Relaxed structures: TaNO

In TaNO, one Ta atom in 8 was replaced by Sc or In. All runs used one cell of 24 atoms, in which the atoms and the lattice relaxed.

Sc substituting for Ta in TaNO (P21/c), 1 in 8, relaxed in r2SCAN (VASP):
24
Lattice="4.1964 0.0027 5.0826 -5.023 5.1116 -0.0406 -5.0381 -5.1269 -0.0338" pbc="T T T"
N -4.807 3.82 0.019
N -4.742 -1.235 0.096
O -2.97 -3.34 0.744
O -2.998 1.707 0.779
Ta -6.244 -2.346 1.045
Ta -6.278 2.793 1.006
Ta -4.2 0.227 1.414
Sc 0.912 0.181 1.49
O -7.429 -0.942 1.722
O -2.462 -0.83 1.713
N -5.736 1.268 2.328
N -0.786 1.345 2.453
N -5.091 -1.337 2.586
N -0.219 -1.38 2.67
O -3.417 0.854 3.292
O 1.664 0.883 3.388
Ta -6.669 -0.269 3.554
Ta -1.642 -0.252 3.576
Ta 0.403 -2.807 4.004
Ta 0.436 2.317 3.963
O -2.919 3.458 4.228
O -2.898 -1.672 4.262
N -1.162 -3.833 4.865
N -1.122 1.239 4.901

Sc substituting for Ta in TaNO (P21/c), 1 in 8, relaxed in PBEsol (VASP):
24
Lattice="4.1603 0.0034 5.0426 -4.9949 5.1019 -0.0272 -5.0097 -5.1171 -0.0219" pbc="T T T"
N -4.761 3.811 0.027
N -4.699 -1.235 0.096
O -2.958 -3.332 0.754
O -2.982 1.709 0.788
Ta -6.239 2.793 1.015
Ta -6.208 -2.334 1.051
Ta -4.19 0.235 1.419
Sc 0.885 0.197 1.472
O -7.396 -0.927 1.719
O -2.451 -0.822 1.703
N -5.724 1.272 2.346
N -0.796 1.344 2.449
N -0.205 -1.373 2.643
N -5.056 -1.333 2.574
O -3.402 0.847 3.285
O 1.646 0.873 3.369
Ta -6.637 -0.271 3.547
Ta -1.635 -0.255 3.558
Ta 0.416 2.303 3.94
Ta 0.38 -2.809 3.981
O -2.889 -1.677 4.235
O -2.91 3.442 4.205
N -1.18 -3.831 4.856
N -1.141 1.234 4.891

In substituting for Ta in TaNO (P21/c), 1 in 8, spin-polarized, relaxed in r2SCAN (VASP):
24
Lattice="4.2034 0.0084 5.2291 -5.0576 5.0014 -0.0135 -5.0737 -5.017 -0.0174" pbc="T T T"
N -4.902 3.762 0.031
N -4.829 -1.202 0.107
O -2.979 -3.291 0.72
O -2.984 1.646 0.801
Ta -6.263 -2.31 1.109
Ta -6.369 2.711 1.094
In 0.932 0.126 1.541
Ta -4.241 0.232 1.457
O -7.459 -0.971 1.848
O -2.535 -0.841 1.81
N -5.742 1.257 2.44
N -0.762 1.305 2.549
N -5.171 -1.337 2.709
N -0.308 -1.339 2.756
O -3.435 0.87 3.388
O 1.713 0.917 3.473
Ta -6.727 -0.273 3.686
Ta -1.698 -0.209 3.746
Ta 0.395 -2.72 4.086
Ta 0.452 2.276 4.106
O -2.988 3.406 4.383
O -2.964 -1.594 4.466
N -1.18 -3.769 4.993
N -1.092 1.261 5.08

In substituting for Ta in TaNO (P21/c), 1 in 8, spin-polarized, relaxed in PBEsol (VASP):
24
Lattice="4.1755 0.0073 5.1976 -5.0348 4.9901 -0.0058 -5.0506 -5.0054 -0.0078" pbc="T T T"
N -4.869 3.727 0.027
N -4.785 -1.192 0.104
O -2.975 -3.27 0.736
O -2.975 1.657 0.81
Ta -6.23 -2.306 1.116
Ta -6.338 2.704 1.089
In 0.9 0.13 1.529
Ta -4.226 0.235 1.463
O -7.42 -0.947 1.837
O -2.517 -0.822 1.796
N -5.735 1.258 2.453
N -0.768 1.309 2.55
N -0.306 -1.355 2.732
N -5.132 -1.315 2.693
O -3.425 0.859 3.385
O 1.692 0.897 3.471
Ta -6.701 -0.265 3.681
Ta -1.692 -0.215 3.721
Ta 0.377 -2.725 4.078
Ta 0.428 2.271 4.081
O -2.949 -1.605 4.434
O -2.976 3.387 4.362
N -1.184 -3.759 4.986
N -1.115 1.244 5.074
